Ni3In2Sb2 (C2/m)

The starting structure is that of Ni3Sn4 (C2/m), with Sn replaced by equal parts of In and Sb in one ordered arrangement.

How was it computed?
VASP relaxed the cell in PBE, with PBE PAW potentials (Ni, In_d, Sb), a 450 eV cutoff, Gaussian smearing of 0.1 eV. A copy was also relaxed with the machine-learned potential PET-OMat-S.

Computing times, on virtual CPUs of a shared server
Method | k-points | One run
PBE (VASP) | 9×9×7 | 4.2 min on 2 CPUs
PET-OMat-S | n/a | under 1 s on 1 CPU
One run is the wall time to compute the 7-atom cell from scratch, at fixed geometry with those k-points, plus any analysis of its bands, orbitals and charges, which differs between methods.

The density of states is a broadened average over interpolated bands, and can be 20% or more from the value at the Fermi level itself. The properties listed below are for a state with no moment on Ni.

Where are the atoms?
{"space_group": "C2/m (No. 12)", "abc_angstrom": [12.239, 4.114, 5.418], "angles": [90, 108.75, 90], "sites": [["Ni", "2a", 0, 0, 0], ["Ni", "4i", 0.212, 0, 0.3411], ["In", "4i", 0.1739, 0, 0.8155], ["Sb", "4i", 0.5748, 0, 0.3183]]}

What does the calculation predict?
Property | Method and value
Formation energy (eV/atom) | PBE gives −0.191, PET-OMat-S gives −0.193
Volume per atom (Å³) | PBE gives 18.45, PET-OMat-S gives 18.23
Bulk modulus (GPa) | PET-OMat-S gives 92
Density of states at E_F (states/eV per atom) | PBE gives 0.49

It has no band gap in PBE.

What is known of its stability?
At 0 K, PET-OMat-S finds no imaginary vibration in a supercell of 56 atoms.